Relaxed structures: WRu12

Films of WRu12 with (001) faces were cut to different thicknesses. Each has the bulk's composition, and bare surfaces. The in-plane lattice was held at the bulk's, and all atoms relaxed.

The (001) surface of WRu12 (Im-3), 3.6 Å film, relaxed in r2SCAN:
13
Lattice="7.1737 0 0 0 7.1737 0 0 0 15.667" pbc="T T F"
Ru 1.243 0 6.663
Ru 5.931 0 6.663
Ru 3.587 1.275 6.659
Ru 3.587 5.898 6.659
Ru 1.205 2.284 7.833
Ru 5.968 2.284 7.833
W 3.587 3.587 7.833
Ru 1.205 4.89 7.833
Ru 5.968 4.89 7.833
Ru 1.243 0 9.004
Ru 5.931 0 9.004
Ru 3.587 1.275 9.008
Ru 3.587 5.898 9.008

The (001) surface of WRu12 (Im-3), 3.6 Å film, relaxed in PBEsol:
13
Lattice="7.1408 0 0 0 7.1408 0 0 0 15.667" pbc="T T F"
Ru 1.242 0 6.665
Ru 5.899 0 6.665
Ru 3.57 1.268 6.66
Ru 3.57 5.873 6.66
Ru 1.21 2.276 7.833
Ru 5.931 2.276 7.833
W 3.57 3.57 7.833
Ru 1.21 4.865 7.833
Ru 5.931 4.865 7.833
Ru 1.242 0 9.002
Ru 5.899 0 9.002
Ru 3.57 1.268 9.007
Ru 3.57 5.873 9.007

The (001) surface of WRu12 (Im-3), 7.1 Å film, relaxed in r2SCAN:
26
Lattice="7.1737 0 0 0 7.1737 0 0 0 19.2376" pbc="T T F"
Ru 1.232 0 6.741
Ru 5.941 0 6.741
Ru 3.587 1.246 6.673
Ru 3.587 5.928 6.673
W 3.587 3.587 7.669
Ru 1.241 2.286 7.834
Ru 5.932 2.286 7.834
Ru 1.241 4.888 7.834
Ru 5.932 4.888 7.834
Ru 3.587 1.312 9.123
Ru 3.587 5.862 9.123
Ru 1.345 0 9.179
Ru 5.829 0 9.179
Ru 0 2.275 10.114
Ru 2.242 3.587 10.059
Ru 4.932 3.587 10.059
Ru 0 4.899 10.114
Ru 2.345 1.301 11.403
Ru 4.828 1.301 11.403
Ru 2.345 5.873 11.403
Ru 4.828 5.873 11.403
W 0 0 11.569
Ru 2.355 3.587 12.496
Ru 4.819 3.587 12.496
Ru 0 2.341 12.565
Ru 0 4.833 12.565

The (001) surface of WRu12 (Im-3), 7.1 Å film, relaxed in PBEsol:
26
Lattice="7.1408 0 0 0 7.1408 0 0 0 19.2376" pbc="T T F"
Ru 3.57 1.232 6.687
Ru 3.57 5.909 6.687
Ru 1.227 0 6.754
Ru 5.913 0 6.754
W 3.57 3.57 7.669
Ru 1.244 2.277 7.844
Ru 5.897 2.277 7.844
Ru 1.244 4.864 7.844
Ru 5.897 4.864 7.844
Ru 3.57 1.308 9.126
Ru 3.57 5.833 9.126
Ru 1.332 0 9.187
Ru 5.809 0 9.187
Ru 0 2.262 10.111
Ru 2.239 3.57 10.05
Ru 4.902 3.57 10.05
Ru 0 4.879 10.111
Ru 2.326 1.293 11.394
Ru 4.815 1.293 11.394
Ru 2.326 5.847 11.394
Ru 4.815 5.847 11.394
W 0 0 11.569
Ru 2.343 3.57 12.484
Ru 4.798 3.57 12.484
Ru 0 2.338 12.551
Ru 0 4.802 12.551

The (001) surface of WRu12 (Im-3), 10.7 Å film, relaxed in r2SCAN:
39
Lattice="7.1737 0 0 0 7.1737 0 0 0 22.8083" pbc="T T F"
Ru 1.236 0 6.686
Ru 5.938 0 6.686
Ru 3.587 1.249 6.687
Ru 3.587 5.925 6.687
Ru 1.235 2.284 7.812
Ru 5.939 2.284 7.812
W 3.587 3.587 7.778
Ru 1.235 4.89 7.812
Ru 5.939 4.89 7.812
Ru 1.36 0 9.117
Ru 5.814 0 9.117
Ru 3.587 1.283 9.152
Ru 3.587 5.89 9.152
Ru 0 2.279 10.076
Ru 2.242 3.587 10.064
Ru 4.932 3.587 10.064
Ru 0 4.895 10.076
W 0 0 11.404
Ru 2.288 1.37 11.404
Ru 4.886 1.37 11.404
Ru 2.288 5.804 11.404
Ru 4.886 5.804 11.404
Ru 0 2.279 12.732
Ru 2.242 3.587 12.745
Ru 4.932 3.587 12.745
Ru 0 4.895 12.732
Ru 1.36 0 13.692
Ru 5.814 0 13.692
Ru 3.587 1.283 13.657
Ru 3.587 5.89 13.657
Ru 1.235 2.284 14.997
Ru 5.939 2.284 14.997
W 3.587 3.587 15.031
Ru 1.235 4.89 14.997
Ru 5.939 4.89 14.997
Ru 1.236 0 16.123
Ru 5.938 0 16.123
Ru 3.587 1.249 16.122
Ru 3.587 5.925 16.122

The (001) surface of WRu12 (Im-3), 10.7 Å film, relaxed in PBEsol:
39
Lattice="7.1408 0 0 0 7.1408 0 0 0 22.8083" pbc="T T F"
Ru 1.231 0 6.704
Ru 5.91 0 6.704
Ru 3.57 1.237 6.703
Ru 3.57 5.904 6.703
Ru 1.241 2.276 7.832
Ru 5.899 2.276 7.832
W 3.57 3.57 7.776
Ru 1.241 4.865 7.832
Ru 5.899 4.865 7.832
Ru 1.348 0 9.131
Ru 5.793 0 9.131
Ru 3.57 1.287 9.16
Ru 3.57 5.853 9.16
Ru 0 2.27 10.084
Ru 2.239 3.57 10.074
Ru 4.902 3.57 10.074
Ru 0 4.871 10.084
W 0 0 11.404
Ru 2.277 1.354 11.404
Ru 4.864 1.354 11.404
Ru 2.277 5.787 11.404
Ru 4.864 5.787 11.404
Ru 0 2.27 12.724
Ru 2.239 3.57 12.734
Ru 4.902 3.57 12.734
Ru 0 4.871 12.724
Ru 3.57 1.287 13.648
Ru 3.57 5.853 13.648
Ru 1.348 0 13.677
Ru 5.793 0 13.677
Ru 1.241 2.276 14.977
Ru 5.899 2.276 14.977
W 3.57 3.57 15.033
Ru 1.241 4.865 14.977
Ru 5.899 4.865 14.977
Ru 1.231 0 16.105
Ru 5.91 0 16.105
Ru 3.57 1.237 16.105
Ru 3.57 5.904 16.105
